MnNiCd6 (P4/mmm)

MnNiCd6 was modelled from MnNiZn6 (P4/mmm) by replacing Zn by Cd.

Structure relaxed by PBEsol in the program Quantum ESPRESSO. Also run on that structure: r2SCAN (VASP). Relaxed separately: the machine-learned potential PET-OMat-S.

Computing times, on virtual CPUs of a shared Intel Xeon server
Method | k-points | One run
PBEsol (Quantum ESPRESSO) | 7×7×10 | 3 min on 16 CPUs
r2SCAN (VASP) | 7×7×10 | not given
PET-OMat-S | n/a | under 1 s on 1 CPU
PBEsol+DMFT (w2dynamics) | 8×6×6 | not given
One run is the wall time to compute the 8-atom cell from scratch, at fixed geometry with those k-points, plus any analysis of its bands, orbitals and charges, which differs between methods. DMFT's k-points and times are for primitive cells, which can have fewer atoms, and one run covers its bands and all the iterations of its loop.

The formation energy's elemental references include antiferromagnetic fcc Mn. The density of states is a broadened average over interpolated bands, and can be 20% or more from the value at the Fermi level itself. The spins were started parallel, and another order may lie lower.

The crystal is tetragonal (P4/mmm). Its primitive cell in fractional coordinates:
a, b, c = 5.863, 5.863, 4.134 Å; α, β, γ = 90°, 90°, 90°
Mn 0 0 0
Ni 0.5 0.5 0
Cd 0 0.5 0
Cd 0.5 0 0
Cd 0.2545 0.2545 0.5
Cd 0.7455 0.7455 0.5
Cd 0.7455 0.2545 0.5
Cd 0.2545 0.7455 0.5

Property | PBEsol | PET-OMat-S | r2SCAN
Formation energy (eV/atom) | 0.127 | 0.107 | n/a
Spin moment per atom (μB) | 0.44 | n/a | 0.47
Volume per atom (Å³) | 17.77 | 18.16 | n/a
Density of states within 0.4 eV of E_F (states/eV per atom) | 0.44 | n/a | 0.37

It has no band gap in PBEsol. Dynamical mean-field theory (PBEsol+DMFT in w2dynamics; U = 6 eV and J = 0.76 eV on Mn d; U = 8.5 eV and J = 0.93 eV on Ni d) describes the paramagnet at 600 K. Such results depend on U and J. The paramagnet is a metal whose carriers scatter strongly off the large moments of Mn, so no mass enhancement is given. It has unscreened d moments of up to 3.3 μB.

At 0 K, PET-OMat-S finds almost no stiffness against one strain. In PBEsol it is unstable against its elements.